Relaxed structures: TiRh4Zn2Ge

In TiRh4Zn2Ge, one Ge atom in 4 was replaced by Al, Si or Pb. All runs used one cell of 32 atoms, in which the atoms and the lattice relaxed.

TiRh4Zn2Ge (P4/mmm), relaxed in HISS:
{"group": "P4/mmm", "cell": {"a": 4.191, "c": 6.085}, "sites": [["Ge", "1d", 0.5, 0.5, 0.5], ["Rh", "4i", 0, 0.5, 0.2568], ["Ti", "1a", 0, 0, 0], ["Zn", "1b", 0, 0, 0.5], ["Zn", "1c", 0.5, 0.5, 0]]}

Al substituting for Ge in TiRh4Zn2Ge (P4/mmm), 1 in 4, relaxed in r2SCAN:
{"group": "I4/mmm", "cell": {"a": 8.439, "c": 12.196}, "sites": [["Al", "2b", 0, 0, 0.5], ["Ge", "2a", 0, 0, 0], ["Ge", "4c", 0, 0.5, 0], ["Rh", "16n", 0, 0.249, 0.1214], ["Rh", "16n", 0, 0.2531, 0.3777], ["Ti", "8f", 0.25, 0.25, 0.25], ["Zn", "4d", 0, 0.5, 0.25], ["Zn", "4e", 0, 0, 0.2537], ["Zn", "8h", 0.2472, 0.2472, 0.5]]}

Al substituting for Ge in TiRh4Zn2Ge (P4/mmm), 1 in 4, relaxed in PBEsol:
{"group": "I4/mmm", "cell": {"a": 8.402, "c": 12.151}, "sites": [["Al", "2b", 0, 0, 0.5], ["Ge", "2a", 0, 0, 0], ["Ge", "4c", 0, 0.5, 0], ["Rh", "16n", 0, 0.249, 0.1214], ["Rh", "16n", 0, 0.2531, 0.3776], ["Ti", "8f", 0.25, 0.25, 0.25], ["Zn", "4d", 0, 0.5, 0.25], ["Zn", "4e", 0, 0, 0.2535], ["Zn", "8h", 0.2473, 0.2473, 0.5]]}

Al substituting for Ge in TiRh4Zn2Ge (P4/mmm), 1 in 4, relaxed in HSE06:
{"group": "I4/mmm", "cell": {"a": 8.433, "c": 12.158}, "sites": [["Al", "2b", 0, 0, 0.5], ["Ge", "2a", 0, 0, 0], ["Ge", "4c", 0, 0.5, 0], ["Rh", "16n", 0, 0.249, 0.1216], ["Rh", "16n", 0, 0.2531, 0.3774], ["Ti", "8f", 0.25, 0.25, 0.25], ["Zn", "4d", 0, 0.5, 0.25], ["Zn", "4e", 0, 0, 0.2534], ["Zn", "8h", 0.2474, 0.2474, 0.5]]}

Al substituting for Ge in TiRh4Zn2Ge (P4/mmm), 1 in 4, relaxed in HISS:
{"group": "I4/mmm", "cell": {"a": 8.409, "c": 12.079}, "sites": [["Al", "2b", 0, 0, 0.5], ["Ge", "2a", 0, 0, 0], ["Ge", "4c", 0, 0.5, 0], ["Rh", "16n", 0, 0.249, 0.1217], ["Rh", "16n", 0, 0.2531, 0.3774], ["Ti", "8f", 0.25, 0.25, 0.25], ["Zn", "4d", 0, 0.5, 0.25], ["Zn", "4e", 0, 0, 0.2534], ["Zn", "8h", 0.2474, 0.2474, 0.5]]}

Si substituting for Ge in TiRh4Zn2Ge (P4/mmm), 1 in 4, relaxed in r2SCAN:
{"group": "I4/mmm", "cell": {"a": 8.411, "c": 12.233}, "sites": [["Ge", "2a", 0, 0, 0], ["Ge", "4c", 0, 0.5, 0], ["Rh", "16n", 0, 0.2472, 0.3799], ["Rh", "16n", 0, 0.2504, 0.1214], ["Si", "2b", 0, 0, 0.5], ["Ti", "8f", 0.25, 0.25, 0.25], ["Zn", "4d", 0, 0.5, 0.25], ["Zn", "4e", 0, 0, 0.2501], ["Zn", "8h", 0.2497, 0.2497, 0.5]]}

Si substituting for Ge in TiRh4Zn2Ge (P4/mmm), 1 in 4, relaxed in PBEsol:
{"group": "I4/mmm", "cell": {"a": 8.374, "c": 12.189}, "sites": [["Ge", "2a", 0, 0, 0], ["Ge", "4c", 0, 0.5, 0], ["Rh", "16n", 0, 0.2473, 0.3798], ["Rh", "16n", 0, 0.2504, 0.1214], ["Si", "2b", 0, 0, 0.5], ["Ti", "8f", 0.25, 0.25, 0.25], ["Zn", "4d", 0, 0.5, 0.25], ["Zn", "4e", 0, 0, 0.25], ["Zn", "8h", 0.2498, 0.2498, 0.5]]}

Si substituting for Ge in TiRh4Zn2Ge (P4/mmm), 1 in 4, relaxed in HSE06:
{"group": "I4/mmm", "cell": {"a": 8.398, "c": 12.21}, "sites": [["Ge", "2a", 0, 0, 0], ["Ge", "4c", 0, 0.5, 0], ["Rh", "16n", 0, 0.2472, 0.3797], ["Rh", "16n", 0, 0.2504, 0.1215], ["Si", "2b", 0, 0, 0.5], ["Ti", "8f", 0.25, 0.25, 0.25], ["Zn", "4d", 0, 0.5, 0.25], ["Zn", "4e", 0, 0, 0.25], ["Zn", "8h", 0.2498, 0.2498, 0.5]]}

Si substituting for Ge in TiRh4Zn2Ge (P4/mmm), 1 in 4, relaxed in HISS:
{"group": "I4/mmm", "cell": {"a": 8.367, "c": 12.147}, "sites": [["Ge", "2a", 0, 0, 0], ["Ge", "4c", 0, 0.5, 0], ["Rh", "16n", 0, 0.2473, 0.3796], ["Rh", "16n", 0, 0.2504, 0.1216], ["Si", "2b", 0, 0, 0.5], ["Ti", "8f", 0.25, 0.25, 0.25], ["Zn", "4d", 0, 0.5, 0.25], ["Zn", "4e", 0, 0, 0.25], ["Zn", "8h", 0.2498, 0.2498, 0.5]]}

Pb substituting for Ge in TiRh4Zn2Ge (P4/mmm), 1 in 4, relaxed in r2SCAN:
{"group": "I4/mmm", "cell": {"a": 8.521, "c": 12.25}, "sites": [["Ge", "2a", 0, 0, 0], ["Ge", "4c", 0, 0.5, 0], ["Pb", "2b", 0, 0, 0.5], ["Rh", "16n", 0, 0.2482, 0.1219], ["Rh", "16n", 0, 0.2604, 0.3751], ["Ti", "8f", 0.25, 0.25, 0.25], ["Zn", "4d", 0, 0.5, 0.25], ["Zn", "4e", 0, 0, 0.2507], ["Zn", "8h", 0.2491, 0.2491, 0]]}

Pb substituting for Ge in TiRh4Zn2Ge (P4/mmm), 1 in 4, relaxed in PBEsol:
{"group": "I4/mmm", "cell": {"a": 8.483, "c": 12.196}, "sites": [["Ge", "2a", 0, 0, 0], ["Ge", "4c", 0, 0.5, 0], ["Pb", "2b", 0, 0, 0.5], ["Rh", "16n", 0, 0.2482, 0.1219], ["Rh", "16n", 0, 0.2603, 0.3751], ["Ti", "8f", 0.25, 0.25, 0.25], ["Zn", "4d", 0, 0.5, 0.25], ["Zn", "4e", 0, 0, 0.2509], ["Zn", "8h", 0.2493, 0.2493, 0]]}

Pb substituting for Ge in TiRh4Zn2Ge (P4/mmm), 1 in 4, relaxed in HSE06:
{"group": "I4/mmm", "cell": {"a": 8.505, "c": 12.233}, "sites": [["Ge", "2a", 0, 0, 0], ["Ge", "4c", 0, 0.5, 0], ["Pb", "2b", 0, 0, 0.5], ["Rh", "16n", 0, 0.2484, 0.122], ["Rh", "16n", 0, 0.26, 0.375], ["Ti", "8f", 0.25, 0.25, 0.25], ["Zn", "4d", 0, 0.5, 0.25], ["Zn", "4e", 0, 0, 0.2506], ["Zn", "8h", 0.2491, 0.2491, 0]]}

Pb substituting for Ge in TiRh4Zn2Ge (P4/mmm), 1 in 4, relaxed in HISS:
{"group": "I4/mmm", "cell": {"a": 8.48, "c": 12.151}, "sites": [["Ge", "2a", 0, 0, 0], ["Ge", "4c", 0, 0.5, 0], ["Pb", "2b", 0, 0, 0.5], ["Rh", "16n", 0, 0.2483, 0.1221], ["Rh", "16n", 0, 0.26, 0.3751], ["Ti", "8f", 0.25, 0.25, 0.25], ["Zn", "4d", 0, 0.5, 0.25], ["Zn", "4e", 0, 0, 0.2507], ["Zn", "8h", 0.2491, 0.2491, 0]]}
